Relaxed structures: TiAl2

The amount of Ag in TiAl2 was varied, by putting it in place of one Ti atom in cells of 54, 36 and 24 atoms. In each cell the atoms and the lattice relaxed.

TiAl2 (Cmmm), relaxed in r2SCAN+D3(BJ)-ATM:
{"group": "Cmmm", "cell": {"a": 3.898, "b": 12.027, "c": 3.972}, "sites": [["Al", "2a", 0, 0, 0], ["Al", "2c", 0, 0.5, 0.5], ["Al", "4j", 0, 0.1724, 0.5], ["Ti", "4i", 0, 0.3435, 0]]}

Ag substituting for Ti in TiAl2 (Cmmm), 5.56% Ag, relaxed in r2SCAN:
54
Lattice="-5.8884 6.032 -3.9898 -5.8884 -6.032 3.9898 -5.8884 6.0357 7.9853" pbc="T T T"
Al -5.909 3.96 -2.026
Al -7.837 6.027 -1.997
Al -3.926 0.034 -0.004
Ti -9.814 1.905 -0.019
Ti -5.923 1.885 0.013
Ti -1.928 1.885 0.013
Ti -7.879 4.144 0.002
Al -5.889 6.013 0.003
Ti -7.868 7.941 -0.017
Al -7.831 -2.072 1.963
Al -3.926 -2.064 1.983
Al -9.814 -0.011 1.984
Al -5.903 -0.005 1.993
Al -11.768 2.078 1.999
Al -7.86 2.078 1.999
Al -3.926 2.075 2.017
Al -9.814 3.953 2.009
Al -5.91 3.959 2.027
Al -7.846 6.03 1.999
Al -9.814 8.117 2
Ag -9.814 -2 3.983
Ti -5.86 -1.888 3.992
Al -7.85 -0.019 3.993
Al -3.926 0.007 3.993
Ti -9.814 1.871 3.993
Ti -5.872 1.909 3.973
Ti -11.756 4.143 4.014
Ti -7.872 4.143 4.014
Al -9.814 6.041 3.998
Ti -11.782 7.933 4.003
Ti -7.846 7.933 4.003
Al -7.829 -2.073 6.016
Al -9.814 -0.014 6.001
Al -5.893 -0.002 5.989
Al -11.772 2.07 5.988
Al -7.856 2.07 5.988
Al -13.724 3.954 5.989
Al -9.814 3.954 5.99
Al -5.904 3.954 5.989
Al -11.783 6.049 5.994
Al -7.845 6.049 5.994
Al -13.741 8.131 5.99
Al -9.814 8.107 5.959
Ti -15.702 4.146 7.937
Ti -9.814 -1.882 8.033
Al -11.775 0.004 7.98
Al -7.853 0.004 7.98
Ti -9.814 1.905 8.002
Ti -11.753 4.162 7.963
Ti -7.875 4.162 7.963
Al -17.651 6.028 7.988
Al -13.754 6.028 7.988
Al -9.814 0.019 9.978
Al -11.776 2.099 9.98

Ag substituting for Ti in TiAl2 (Cmmm), 5.56% Ag, relaxed in PBEsol:
54
Lattice="-5.8718 6.0218 -3.9702 -5.8718 -6.0218 3.9702 -5.8718 6.0253 7.9458" pbc="T T T"
Al -5.892 3.948 -2.015
Al -7.815 6.016 -1.987
Al -3.915 0.037 -0.004
Ti -9.786 1.9 -0.018
Ti -5.908 1.88 0.012
Ti -1.921 1.88 0.012
Ag -3.915 4.016 -0.006
Ti -7.862 4.14 0.002
Al -5.871 6.001 0.003
Ti -7.847 7.925 -0.017
Al -7.809 -2.073 1.955
Al -3.915 -2.064 1.972
Al -9.786 -0.013 1.976
Al -5.885 -0.005 1.983
Al -11.734 2.079 1.989
Al -7.839 2.079 1.989
Al -3.915 2.075 2.008
Al -9.786 3.944 2
Al -5.893 3.948 2.015
Al -7.825 6.021 1.989
Al -9.786 8.109 1.991
Ti -5.839 -1.882 3.973
Al -7.829 -0.021 3.973
Al -3.915 0.008 3.973
Ti -9.786 1.869 3.973
Ti -5.854 1.904 3.953
Ti -11.721 4.138 3.995
Ti -7.852 4.138 3.995
Al -9.786 6.031 3.978
Ti -11.748 7.918 3.983
Ti -7.824 7.918 3.983
Al -9.786 8.097 5.928
Al -7.807 -2.074 5.986
Al -9.786 -0.016 5.97
Al -5.876 -0.001 5.959
Al -11.739 2.071 5.958
Al -7.834 2.071 5.958
Al -13.685 3.944 5.96
Al -9.786 3.944 5.961
Al -5.888 3.944 5.96
Al -11.75 6.039 5.964
Al -7.823 6.039 5.964
Al -13.703 8.12 5.96
Al -11.742 0.003 7.941
Al -7.83 0.003 7.941
Ti -15.658 4.142 7.898
Ti -11.718 4.158 7.923
Ti -7.854 4.158 7.923
Al -17.601 6.017 7.949
Al -13.715 6.017 7.949
Ti -9.786 -1.877 7.993
Ti -9.786 1.9 7.961
Al -9.786 0.019 9.928
Al -11.742 2.099 9.93

Ag substituting for Ti in TiAl2 (Cmmm), 5.56% Ag, relaxed in r2SCAN+D3(BJ)-ATM:
54
Lattice="-5.8655 6.0067 -3.9723 -5.8655 -6.0067 3.9723 -5.8655 6.0106 7.9505" pbc="T T T"
Al -5.885 3.943 -2.017
Al -7.806 6.002 -1.988
Al -3.91 0.033 -0.003
Ti -9.776 1.897 -0.018
Ti -5.899 1.878 0.013
Ti -1.922 1.878 0.013
Ti -7.848 4.126 0.002
Al -5.867 5.989 0.003
Ti -7.837 7.908 -0.016
Al -7.801 -2.063 1.956
Al -3.91 -2.055 1.974
Al -9.776 -0.01 1.975
Al -5.88 -0.005 1.984
Al -11.722 2.069 1.99
Al -7.83 2.069 1.99
Al -3.91 2.066 2.007
Al -9.776 3.94 2
Al -5.885 3.945 2.016
Al -7.815 6.005 1.99
Al -9.776 8.081 1.992
Ag -9.776 -1.988 3.96
Ti -5.838 -1.88 3.974
Al -7.819 -0.018 3.975
Al -3.91 0.007 3.975
Ti -9.776 1.866 3.976
Ti -5.849 1.901 3.956
Ti -11.711 4.126 3.997
Ti -7.841 4.126 3.997
Al -9.776 6.016 3.98
Ti -11.736 7.9 3.986
Ti -7.816 7.9 3.986
Al -9.776 8.071 5.934
Al -7.801 -2.062 5.989
Al -9.776 -0.015 5.974
Al -5.871 -0.001 5.962
Al -11.726 2.06 5.961
Al -7.826 2.06 5.961
Al -13.67 3.939 5.963
Al -9.776 3.94 5.964
Al -5.881 3.939 5.963
Al -11.737 6.024 5.969
Al -7.814 6.024 5.969
Al -13.687 8.094 5.965
Al -11.729 0.005 7.946
Al -7.822 0.005 7.946
Ti -15.641 4.128 7.903
Ti -11.708 4.143 7.929
Ti -7.843 4.143 7.929
Ti -9.776 -1.874 7.998
Ti -9.776 1.897 7.967
Al -17.582 6.002 7.954
Al -13.7 6.002 7.954
Al -9.776 0.019 9.934
Al -11.73 2.088 9.937

Ag substituting for Ti in TiAl2 (Cmmm), 5.56% Ag, relaxed in HSE06:
54
Lattice="-5.8769 6.0227 -3.9989 -5.8769 -6.0227 3.9989 -5.8769 6.0278 8.0055" pbc="T T T"
Al -5.904 3.946 -2.041
Al -7.821 6.016 -2.004
Al -3.918 0.035 -0.005
Ti -9.795 1.91 -0.026
Ti -5.915 1.882 0.014
Ti -1.921 1.882 0.014
Ti -7.855 4.136 0.003
Al -5.886 6.01 0.003
Ti -7.855 7.935 -0.016
Al -7.809 -2.077 1.958
Al -3.918 -2.067 1.988
Al -9.795 -0.001 1.98
Al -5.892 -0.007 1.995
Al -11.745 2.081 2.001
Al -7.845 2.081 2.001
Al -3.918 2.077 2.021
Al -9.795 3.938 2.014
Al -5.905 3.947 2.04
Al -7.832 6.021 2.006
Al -9.795 8.112 2.008
Ag -9.795 -1.985 3.989
Ti -5.858 -1.887 4.002
Al -7.827 -0.013 4.002
Al -3.918 0.004 4.002
Ti -9.795 1.857 4
Ti -5.857 1.913 3.983
Ti -11.735 4.132 4.028
Ti -7.855 4.132 4.028
Al -9.795 6.029 4.01
Ti -11.758 7.924 4.015
Ti -7.831 7.924 4.015
Al -7.808 -2.076 6.039
Al -9.795 -0.005 6.023
Al -5.88 -0.002 6.005
Al -11.749 2.074 6.005
Al -7.841 2.074 6.005
Al -13.697 3.941 6.005
Al -9.795 3.94 6.004
Al -5.893 3.941 6.005
Al -11.76 6.041 6.011
Al -7.83 6.041 6.011
Al -13.714 8.125 6.007
Al -9.795 8.1 5.972
Al -11.754 0.008 8.003
Al -7.836 0.008 8.003
Ti -9.795 1.91 8.032
Ti -15.672 4.137 7.956
Ti -11.728 4.15 7.978
Ti -7.862 4.15 7.978
Al -17.617 6.019 8.006
Al -13.727 6.019 8.006
Ti -9.795 -1.878 8.054
Al -9.795 0.02 10.005
Al -11.753 2.102 10.006

Ag substituting for Ti in TiAl2 (Cmmm), 5.56% Ag, relaxed in HSE12s:
54
Lattice="-5.8688 6.0067 -4.0052 -5.8688 -6.0067 4.0052 -5.8688 6.0118 8.0181" pbc="T T T"
Al -5.896 3.935 -2.042
Al -7.81 6 -2.008
Al -3.913 0.033 -0.004
Ti -9.781 1.91 -0.025
Ti -5.91 1.878 0.014
Ti -1.915 1.878 0.014
Ti -7.842 4.12 0.003
Al -5.88 5.998 0.003
Ti -7.846 7.922 -0.016
Al -7.798 -2.071 1.963
Al -3.913 -2.061 1.991
Al -9.781 0.001 1.983
Al -5.884 -0.007 1.998
Al -11.728 2.075 2.004
Al -7.834 2.075 2.004
Al -3.913 2.069 2.021
Al -9.781 3.929 2.016
Al -5.896 3.939 2.041
Al -7.822 6.005 2.009
Al -9.781 8.089 2.012
Ag -9.781 -1.982 3.994
Ti -5.852 -1.886 4.008
Al -7.814 -0.008 4.008
Al -3.913 0.005 4.009
Ti -9.781 1.859 4.005
Ti -5.848 1.915 3.989
Ti -11.721 4.117 4.034
Ti -7.842 4.117 4.034
Al -9.781 6.014 4.017
Ti -11.743 7.91 4.022
Ti -7.819 7.91 4.022
Al -7.797 -2.068 6.046
Al -9.781 -0.004 6.032
Al -5.872 -0.001 6.015
Al -11.733 2.068 6.013
Al -7.83 2.068 6.013
Al -13.679 3.932 6.014
Al -9.781 3.93 6.013
Al -5.884 3.932 6.014
Al -11.744 6.025 6.021
Al -7.819 6.025 6.021
Al -13.695 8.101 6.018
Al -9.781 8.075 5.984
Al -11.737 0.008 8.016
Al -7.825 0.008 8.016
Ti -9.781 1.91 8.043
Ti -15.65 4.12 7.972
Ti -11.714 4.131 7.992
Ti -7.849 4.131 7.992
Al -17.591 6.001 8.019
Al -13.709 6.001 8.019
Ti -9.781 -1.878 8.063
Al -9.781 0.019 10.021
Al -11.736 2.094 10.023

Ag substituting for Ti in TiAl2 (Cmmm), 8.33% Ag, relaxed in r2SCAN:
36
Lattice="0 0.0001 -7.9955 5.8951 -6.0278 0.0001 -5.8951 -6.0278 0.0001" pbc="T T T"
Al 0.005 -9.977 -5.986
Al -1.943 -8.098 -6.025
Al 1.965 -8.098 -5.997
Al -3.93 -6.04 -6.007
Al -0.012 -6.024 -5.988
Al 3.942 -6.024 -5.988
Al 1.965 -3.951 -6.027
Al -1.97 -3.95 -5.986
Al -0.022 -2.071 -6.025
Ag -3.93 -8.031 -3.996
Ti 0.031 -7.915 -3.998
Ti 3.899 -7.915 -3.998
Al -1.979 -6.062 -3.998
Al 1.965 -6.004 -3.998
Ti -3.93 -4.162 -3.998
Ti -0.011 -4.141 -3.998
Ti 3.941 -4.141 -3.998
Al 0.014 -0.034 -3.998
Al 0.005 -9.978 -2.01
Al -1.943 -8.099 -1.97
Al 1.965 -8.099 -1.999
Al -3.93 -6.04 -1.989
Al -0.012 -6.024 -2.007
Al 3.942 -6.024 -2.007
Al 1.965 -3.951 -1.968
Al -1.97 -3.95 -2.01
Al -0.022 -2.071 -1.97
Al -0.001 -12.048 0
Ti -3.93 -7.895 0
Ti 0.04 -7.905 0
Ti 3.89 -7.905 0
Al -1.964 -6.02 0
Al 1.965 -6.007 0
Ti -3.93 -4.107 0
Ti -0.012 -4.12 0
Ti 3.942 -4.12 0

Ag substituting for Ti in TiAl2 (Cmmm), 8.33% Ag, relaxed in PBEsol:
36
Lattice="0 -0.0001 -7.9571 5.8783 -6.0172 -0.0001 -5.8783 -6.0172 -0.0001" pbc="T T T"
Al 0.006 -9.956 -5.958
Al -1.937 -8.089 -5.996
Al 1.959 -8.087 -5.969
Al -3.919 -6.031 -5.977
Al -0.011 -6.013 -5.961
Al 3.93 -6.013 -5.961
Al -1.965 -3.938 -5.958
Al 1.959 -3.941 -6.001
Al -0.023 -2.072 -5.996
Ti 0.036 -7.898 -3.979
Ti 3.883 -7.898 -3.979
Al -1.975 -6.052 -3.978
Al 1.959 -5.989 -3.979
Ti -3.919 -4.153 -3.978
Ti -0.012 -4.135 -3.979
Ti 3.931 -4.135 -3.979
Ag 1.959 -2.007 -3.98
Al 0.015 -0.035 -3.978
Al 0.006 -9.956 -1.999
Al -1.937 -8.089 -1.962
Al 1.959 -8.086 -1.988
Al -3.919 -6.032 -1.98
Al -0.011 -6.013 -1.996
Al 3.93 -6.013 -1.996
Al -1.965 -3.938 -1.999
Al 1.959 -3.94 -1.956
Al -0.023 -2.072 -1.962
Al -0.001 -12.028 0
Ti -3.919 -7.879 0
Ti 0.042 -7.888 0
Ti 3.876 -7.888 0
Al -1.958 -6.011 0
Al 1.959 -5.995 0
Ti -3.919 -4.103 0
Ti -0.013 -4.115 0
Ti 3.932 -4.115 0

Ag substituting for Ti in TiAl2 (Cmmm), 8.33% Ag, relaxed in r2SCAN+D3(BJ)-ATM:
36
Lattice="0 -0.0002 -7.9592 5.8708 -6.0041 -0.0001 -5.8708 -6.0041 -0.0001" pbc="T T T"
Al 0.005 -9.94 -5.959
Al -1.935 -8.066 -5.997
Al 1.957 -8.065 -5.97
Al -3.914 -6.016 -5.98
Al -0.012 -6 -5.961
Al 3.926 -6 -5.961
Al -1.962 -3.936 -5.959
Al 1.957 -3.938 -6
Al -0.022 -2.062 -5.997
Ag -3.914 -7.996 -3.984
Ti 0.031 -7.885 -3.98
Ti 3.883 -7.885 -3.98
Al -1.97 -6.038 -3.979
Al 1.957 -5.98 -3.98
Ti -3.914 -4.144 -3.979
Ti -0.011 -4.124 -3.98
Ti 3.925 -4.124 -3.98
Al 0.013 -0.034 -3.979
Al 0.005 -9.94 -2.001
Al -1.936 -8.066 -1.963
Al 1.957 -8.065 -1.989
Al -3.914 -6.017 -1.98
Al -0.012 -6 -1.998
Al 3.926 -6 -1.998
Al -1.962 -3.936 -2
Al 1.957 -3.937 -1.96
Al -0.021 -2.062 -1.963
Al -0.001 -12.001 0
Ti -3.914 -7.866 0
Ti 0.039 -7.874 0
Ti 3.875 -7.874 0
Al -1.956 -5.997 0
Al 1.957 -5.984 0
Ti -3.914 -4.091 0
Ti -0.011 -4.103 0
Ti 3.925 -4.103 0

Ag substituting for Ti in TiAl2 (Cmmm), 8.33% Ag, relaxed in HSE06:
{"group": "Amm2", "cell": {"a": 8.018, "b": 11.77, "c": 12.036}, "sites": [["Ag", "2a", 0, 0, 0.9985], ["Al", "2a", 0, 0, 0.3318], ["Al", "2b", 0.5, 0, 0.3318], ["Al", "4c", 0.2494, 0, 0.5059], ["Al", "4c", 0.2522, 0, 0.8337], ["Al", "4c", 0.2539, 0, 0.1606], ["Al", "4d", 0, 0.1657, 0.836], ["Al", "4e", 0.5, 0.1669, 0.8322], ["Al", "8f", 0.2484, 0.1663, 0.6606], ["Al", "8f", 0.2486, 0.1677, 0.3331], ["Al", "8f", 0.2547, 0.1689, 0.0058], ["Ti", "2a", 0, 0, 0.6799], ["Ti", "2b", 0.5, 0, 0.6725], ["Ti", "2b", 0.5, 0, 0.988], ["Ti", "4d", 0, 0.1651, 0.4903], ["Ti", "4d", 0, 0.1675, 0.1769], ["Ti", "4e", 0.5, 0.1629, 0.4896], ["Ti", "4e", 0.5, 0.1676, 0.1747]]}

Ag substituting for Ti in TiAl2 (Cmmm), 8.33% Ag, relaxed in HSE12s:
36
Lattice="0 -0.0001 -8.0286 5.8778 -6.0031 -0.0001 -5.8778 -6.0031 -0.0001" pbc="T T T"
Al -1.933 -8.072 -6.059
Al 1.959 -3.933 -6.052
Al -0.026 -2.069 -6.059
Al 0.004 -9.934 -6.007
Al 1.959 -8.075 -6.016
Al -3.919 -6.006 -6.04
Al -0.012 -6 -6.009
Al 3.93 -6 -6.009
Al -1.964 -3.931 -6.007
Ag -3.919 -7.987 -4.017
Ti 0.016 -7.894 -4.014
Ti 3.903 -7.894 -4.014
Al -1.969 -6.034 -4.014
Al 1.959 -5.986 -4.014
Ti -3.919 -4.155 -4.014
Ti -0.012 -4.122 -4.014
Ti 3.93 -4.122 -4.014
Al 0.01 -0.031 -4.014
Al 0.004 -9.934 -2.021
Al -1.934 -8.072 -1.97
Al 1.959 -8.075 -2.013
Al -3.919 -6.007 -1.988
Al -0.012 -6 -2.019
Al 3.93 -6 -2.019
Al -1.964 -3.931 -2.021
Al 1.959 -3.932 -1.977
Al -0.025 -2.069 -1.97
Al -0.003 -11.992 0
Ti -3.919 -7.865 0
Ti 0.042 -7.884 0
Ti 3.876 -7.884 0
Al -1.956 -5.989 0
Al 1.959 -5.984 0
Ti -3.919 -4.066 0
Ti -0.012 -4.093 0
Ti 3.93 -4.093 0

Ag substituting for Ti in TiAl2 (Cmmm), 12.5% Ag, relaxed in r2SCAN:
24
Lattice="-1.9692 -6.0295 -3.9965 -1.9692 6.0295 -3.9965 7.8744 0 0.0011" pbc="T T T"
Al 0.006 -2.065 -6.015
Al 3.93 -2.069 -6.009
Al -1.962 0.002 -6.004
Al 1.957 -0.004 -5.985
Al -0.011 2.086 -6.004
Al 3.948 2.056 -5.972
Al -1.969 -6.008 -3.996
Ti 0.025 -4.15 -4.033
Ti 3.911 -4.15 -3.959
Ag -1.969 -2.003 -3.996
Ti 1.968 -1.889 -3.996
Al -0.002 0.003 -4.003
Al 3.938 0.003 -3.989
Ti -1.969 1.919 -3.996
Ti 1.968 1.941 -3.996
Ti -0.01 4.154 -4
Ti 3.947 4.154 -3.992
Al 1.968 6.016 -3.996
Al 0.006 -2.069 -1.983
Al 3.93 -2.065 -1.977
Al 1.979 -0.004 -2.007
Al 5.898 0.002 -1.988
Al -0.012 2.056 -2.02
Al 3.947 2.086 -1.988

Ag substituting for Ti in TiAl2 (Cmmm), 12.5% Ag, relaxed in PBEsol:
24
Lattice="-1.9645 -6.0191 -3.9754 -1.9645 6.0191 -3.9754 7.8554 0 0.0013" pbc="T T T"
Al 0.006 -2.066 -5.981
Al 3.921 -2.069 -5.975
Al -1.958 0 -5.97
Al 1.953 -0.003 -5.953
Al -0.01 2.088 -5.972
Al 3.938 2.057 -5.939
Al -1.964 -5.996 -3.975
Ti 0.027 -4.144 -4.012
Ag -1.964 -2.008 -3.975
Ti 1.963 -1.881 -3.975
Al -0.005 0.003 -3.981
Al 3.931 0.003 -3.969
Ti -1.964 1.918 -3.975
Ti 1.963 1.937 -3.975
Ti -0.011 4.148 -3.979
Ti 3.937 4.148 -3.971
Al 1.963 6.005 -3.975
Ti 3.899 -4.144 -3.938
Al 0.006 -2.069 -1.974
Al 3.921 -2.066 -1.968
Al 1.974 -0.003 -1.997
Al 5.885 0 -1.98
Al -0.011 2.057 -2.011
Al 3.936 2.088 -1.978

Ag substituting for Ti in TiAl2 (Cmmm), 12.5% Ag, relaxed in r2SCAN+D3(BJ)-ATM:
24
Lattice="-1.9611 -6.0054 -3.9782 -1.9611 6.0054 -3.9782 7.8417 0 0.0014" pbc="T T T"
Al 0.005 -2.056 -5.986
Al 3.915 -2.06 -5.98
Al -1.954 0.001 -5.976
Al 1.949 -0.003 -5.957
Al -0.011 2.076 -5.976
Al 3.932 2.045 -5.945
Al -1.961 -5.985 -3.978
Ti 0.024 -4.132 -4.014
Ag -1.961 -1.991 -3.978
Ti 1.96 -1.882 -3.978
Al -0.003 0.003 -3.985
Al 3.922 0.003 -3.97
Ti -1.961 1.913 -3.978
Ti 1.96 1.933 -3.978
Ti -0.01 4.136 -3.983
Ti 3.93 4.136 -3.972
Al 1.96 5.992 -3.978
Ti 3.895 -4.132 -3.941
Al 0.005 -2.06 -1.975
Al 3.915 -2.056 -1.969
Al 1.97 -0.003 -1.998
Al 5.874 0.001 -1.979
Al -0.012 2.045 -2.011
Al 3.931 2.076 -1.979

Ag substituting for Ti in TiAl2 (Cmmm), 12.5% Ag, relaxed in HSE06:
24
Lattice="-1.9663 -6.0207 -4.0103 -1.9663 6.0207 -4.0103 7.8619 0 0.0016" pbc="T T T"
Al 0.013 -2.07 -6.045
Al 3.915 -2.078 -6.041
Al -1.959 0.007 -6.034
Al 1.954 -0.007 -6.011
Al -0.012 2.088 -6.028
Al 3.941 2.059 -5.995
Ti 0.029 -4.142 -4.053
Al -1.966 -5.997 -4.01
Ti 3.9 -4.142 -3.966
Ag -1.966 -1.986 -4.01
Ti 1.965 -1.885 -4.009
Al 0.007 0.007 -4.016
Al 3.922 0.007 -4.003
Ti -1.966 1.901 -4.01
Ti 1.965 1.944 -4.009
Ti -0.01 4.145 -4.003
Ti 3.94 4.145 -4.015
Al 1.965 6.008 -4.009
Al 0.014 -2.078 -1.978
Al 3.916 -2.07 -1.973
Al 1.975 -0.007 -2.008
Al 5.889 0.007 -1.985
Al -0.012 2.059 -2.024
Al 3.942 2.088 -1.991

Ag substituting for Ti in TiAl2 (Cmmm), 12.5% Ag, relaxed in HSE12s:
24
Lattice="-1.9642 -6.0069 -4.0156 -1.9642 6.0069 -4.0156 7.8529 0 0.0019" pbc="T T T"
Al 0.014 -2.064 -6.053
Al 3.91 -2.073 -6.049
Al -1.957 0.008 -6.043
Al 1.951 -0.007 -6.019
Al -0.013 2.082 -6.036
Al 3.937 2.052 -6.004
Ti 0.031 -4.13 -4.059
Al -1.964 -5.984 -4.016
Ti 3.894 -4.13 -3.971
Ag -1.964 -1.982 -4.016
Ti 1.962 -1.886 -4.015
Al 0.009 0.01 -4.022
Al 3.916 0.01 -4.007
Ti -1.964 1.901 -4.016
Ti 1.962 1.946 -4.015
Ti -0.011 4.13 -4.008
Ti 3.935 4.13 -4.021
Al 1.962 5.991 -4.015
Al 0.015 -2.073 -1.98
Al 3.911 -2.064 -1.976
Al 1.973 -0.007 -2.01
Al 5.882 0.008 -1.986
Al -0.013 2.052 -2.025
Al 3.938 2.082 -1.993
